Relaxed structures: TiAs2O6F2

In TiAs2O6F2, a fraction x of the F atoms was replaced by Cl. Every composition used one cell of 11 atoms with 2 of these sites, and the atoms and the lattice relaxed.

TiAs2O6F2 (P-3), relaxed in LDA (GPAW):
{"group": "P-3", "cell": {"a": 5.108, "c": 6.506}, "sites": [["As", "2d", "1/3", "2/3", 0.2351], ["F", "2d", "1/3", "2/3", 0.4977], ["O", "6g", 0.043, 0.3268, 0.1713], ["Ti", "1a", 0, 0, 0]]}

TiAs2O6F2 (P-3), relaxed in BEEF-vdW (VASP):
{"group": "P-3", "cell": {"a": 5.269, "c": 6.86}, "sites": [["As", "2d", "1/3", "2/3", 0.2279], ["F", "2d", "1/3", "2/3", 0.4808], ["O", "6g", 0.0568, 0.3285, 0.167], ["Ti", "1a", 0, 0, 0]]}

TiAs2O6ClF (P3), relaxed in rVV10 (our DFT code) (doubtful: it relaxed to a cell whose proportions differ from the given one's by over 8%):
{"group": "P3", "cell": {"a": 5.22, "c": 7.479}, "sites": [["As", "1b", "1/3", "2/3", 0.2098], ["As", "1c", "2/3", "1/3", 0.7869], ["Cl", "1b", "1/3", "2/3", 0.4952], ["F", "1c", "2/3", "1/3", 0.5548], ["O", "3d", 0.0479, 0.3305, 0.1448], ["O", "3d", 0.3274, 0.28, 0.8406], ["Ti", "1a", 0, 0, 0.9969]]}

TiAs2O6ClF (P3), relaxed in r2SCAN+D3(BJ) (our DFT code):
{"group": "P3", "cell": {"a": 5.143, "c": 7.666}, "sites": [["As", "1b", "1/3", "2/3", 0.2019], ["As", "1c", "2/3", "1/3", 0.7945], ["Cl", "1b", "1/3", "2/3", 0.4755], ["F", "1c", "2/3", "1/3", 0.5739], ["O", "3d", 0.0506, 0.3324, 0.1394], ["O", "3d", 0.3293, 0.2797, 0.8465], ["Ti", "1a", 0, 0, 0.9962]]}

TiAs2O6ClF (P3), relaxed in LDA (GPAW) (doubtful: it relaxed to a cell whose proportions differ from the given one's by over 8%):
{"group": "P3", "cell": {"a": 5.13, "c": 7.228}, "sites": [["As", "1b", "1/3", "2/3", 0.2132], ["As", "1c", "2/3", "1/3", 0.7842], ["Cl", "1b", "1/3", "2/3", 0.5034], ["F", "1c", "2/3", "1/3", 0.5475], ["O", "3d", 0.0456, 0.3298, 0.1457], ["O", "3d", 0.3261, 0.2815, 0.8391], ["Ti", "1a", 0, 0, 0.9972]]}

TiAs2O6ClF (P3), relaxed in BEEF-vdW (VASP):
{"group": "P3", "cell": {"a": 5.233, "c": 8.245}, "sites": [["As", "1b", "1/3", "2/3", 0.1918], ["As", "1c", "2/3", "1/3", 0.8059], ["Cl", "1b", "1/3", "2/3", 0.4496], ["F", "1c", "2/3", "1/3", 0.5952], ["O", "3d", 0.0514, 0.3305, 0.1325], ["O", "3d", 0.3273, 0.2773, 0.8544], ["Ti", "1a", 0, 0, 0.9968]]}

TiAs2O6Cl2 (P-3), relaxed in HSE06+D3 (VASP):
{"group": "P-3", "cell": {"a": 5.138, "c": 9.618}, "sites": [["As", "2d", "1/3", "2/3", 0.1659], ["Cl", "2d", "1/3", "2/3", 0.3846], ["O", "6g", 0.0534, 0.3297, 0.1174], ["Ti", "1a", 0, 0, 0]]}

TiAs2O6Cl2 (P-3), relaxed in LDA (GPAW):
{"group": "P-3", "cell": {"a": 5.076, "c": 9.288}, "sites": [["As", "2d", "1/3", "2/3", 0.1697], ["Cl", "2d", "1/3", "2/3", 0.3976], ["O", "6g", 0.0384, 0.3276, 0.12], ["Ti", "1a", 0, 0, 0]]}
